Relaxed structures: MnFePdNi

The amount of Pt in MnFePdNi was varied, by putting it in place of one Ni atom in cells of 36 and 16 atoms. In each cell the atoms and the lattice relaxed.

MnFePdNi (P3m1), spin-polarized, relaxed in PBEsol (doubtful):
{"group": "P3m1", "cell": {"a": 2.564, "c": 8.125}, "sites": [["Fe", "1c", "2/3", "1/3", 0.2304], ["Mn", "1a", 0, 0, 0.0046], ["Ni", "1c", "2/3", "1/3", 0.7682], ["Pd", "1a", 0, 0, 0.4968]]}

Pt substituting for Ni in MnFePdNi (P3m1), 11.1% Pt, spin-polarized, relaxed in PBEsol (doubtful):
{"group": "R3m", "cell": {"a": 7.715, "c": 24.553}, "sites": [["Fe", "3a", 0, 0, 0.1885], ["Fe", "3a", 0, 0, 0.5214], ["Fe", "3a", 0, 0, 0.8541], ["Fe", "18c", 0.001, 0.334, 0.1881], ["Mn", "9b", 0.2195, 0.4389, 0.7805], ["Mn", "9b", 0.2216, 0.1108, 0.4461], ["Mn", "9b", 0.2221, 0.4442, 0.4464], ["Ni", "3a", 0, 0, 0.3673], ["Ni", "3a", 0, 0, 0.7009], ["Ni", "18c", 0.0046, 0.3338, 0.3672], ["Pd", "9b", 0.2217, 0.4435, 0.6079], ["Pd", "9b", 0.2221, 0.111, 0.61], ["Pd", "9b", 0.2222, 0.1111, 0.2767], ["Pt", "3a", 0, 0, 0.0334]]}

Pt substituting for Ni in MnFePdNi (P3m1), 25% Pt, spin-polarized, relaxed in PBEsol (doubtful):
{"group": "P3m1", "cell": {"a": 5.157, "c": 8.25}, "sites": [["Fe", "1a", 0, 0, 0.23], ["Fe", "3d", 0.5004, 0.0008, 0.2315], ["Mn", "1c", "2/3", "1/3", 0.0058], ["Mn", "3d", 0.171, 0.3421, 0.0095], ["Ni", "3d", 0.0011, 0.5006, 0.7681], ["Pd", "1c", "2/3", "1/3", 0.4964], ["Pd", "3d", 0.167, 0.3341, 0.4906], ["Pt", "1a", 0, 0, 0.7686]]}
